Relaxed structures: InGa3Te2Se2

One point defect at a time was put into InGa3Te2Se2: Te vacancy (site 1 of 2); Ga-on-Te antisite (site 1 of 2); Ga interstitial. The perfect cell has 32 atoms. Its lattice was held, and the atoms relaxed.

InGa3Te2Se2 (P3m1), relaxed in PBE+D3(BJ):
{"group": "P3m1", "cell": {"a": 3.999, "c": 16.355}, "sites": [["Ga", "1a", 0, 0, 0.5816], ["Ga", "1b", "1/3", "2/3", 0.0697], ["Ga", "1b", "1/3", "2/3", 0.9202], ["In", "1a", 0, 0, 0.4216], ["Se", "1a", 0, 0, 0.8545], ["Se", "1c", "2/3", "1/3", 0.3414], ["Te", "1a", 0, 0, 0.1493], ["Te", "1c", "2/3", "1/3", 0.6619]]}

A neutral Te vacancy (site 1 of 2) in InGa3Te2Se2 (P3m1), 32-atom cell, relaxed in PBE+D3(BJ):
{"group": "P3m1", "cell": {"a": 7.998, "c": 16.355}, "sites": [["Ga", "1a", 0, 0, 0.5814], ["Ga", "1c", "2/3", "1/3", 0.0731], ["Ga", "1c", "2/3", "1/3", 0.9237], ["Ga", "3d", 0.1501, 0.3003, 0.0728], ["Ga", "3d", 0.1633, 0.3266, 0.921], ["Ga", "3d", 0.5005, 0.0011, 0.5799], ["In", "1a", 0, 0, 0.4212], ["In", "3d", 0.5007, 0.0015, 0.4196], ["Se", "1a", 0, 0, 0.8497], ["Se", "1b", "1/3", "2/3", 0.3409], ["Se", "3d", 0.3314, 0.1657, 0.3393], ["Se", "3d", 0.5, 0.0001, 0.8579], ["Te", "1b", "1/3", "2/3", 0.6597], ["Te", "3d", 0.0029, 0.5014, 0.1488], ["Te", "3d", 0.3343, 0.1671, 0.6611]]}

A neutral Ga-on-Te antisite (site 1 of 2) in InGa3Te2Se2 (P3m1), 32-atom cell, spin-polarized, relaxed in PBE+D3(BJ):
{"group": "P3m1", "cell": {"a": 7.998, "c": 16.355}, "sites": [["Ga", "1a", 0, 0, 0.1121], ["Ga", "1a", 0, 0, 0.5831], ["Ga", "1c", "2/3", "1/3", 0.0709], ["Ga", "1c", "2/3", "1/3", 0.9207], ["Ga", "3d", 0.1689, 0.3378, 0.923], ["Ga", "3d", 0.171, 0.342, 0.074], ["Ga", "3d", 0.501, 0.0019, 0.581], ["In", "1a", 0, 0, 0.4233], ["In", "3d", 0.5009, 0.0018, 0.4207], ["Se", "1a", 0, 0, 0.8584], ["Se", "1b", "1/3", "2/3", 0.3421], ["Se", "3d", 0.3299, 0.165, 0.3403], ["Se", "3d", 0.5005, 0.0011, 0.8544], ["Te", "1b", "1/3", "2/3", 0.66], ["Te", "3d", 0.3342, 0.1671, 0.6625], ["Te", "3d", 0.5012, 0.0023, 0.1539]]}

A neutral Ga interstitial in InGa3Te2Se2 (P3m1), 32-atom cell, relaxed in PBE+D3(BJ):
{"group": "P3m1", "cell": {"a": 7.998, "c": 16.355}, "sites": [["Ga", "1a", 0, 0, 0.0573], ["Ga", "1a", 0, 0, 0.2559], ["Ga", "1a", 0, 0, 0.9087], ["Ga", "1b", "1/3", "2/3", 0.5953], ["Ga", "3d", 0.0036, 0.5018, 0.9124], ["Ga", "3d", 0.0128, 0.5064, 0.0621], ["Ga", "3d", 0.3364, 0.1682, 0.5874], ["In", "1b", "1/3", "2/3", 0.4366], ["In", "3d", 0.3418, 0.1709, 0.4274], ["Se", "1b", "1/3", "2/3", 0.8451], ["Se", "1c", "2/3", "1/3", 0.3404], ["Se", "3d", 0.1701, 0.3401, 0.349], ["Se", "3d", 0.3365, 0.1682, 0.8486], ["Te", "1b", "1/3", "2/3", 0.1512], ["Te", "1c", "2/3", "1/3", 0.6691], ["Te", "3d", 0.1641, 0.3283, 0.6685], ["Te", "3d", 0.3356, 0.1678, 0.1399]]}
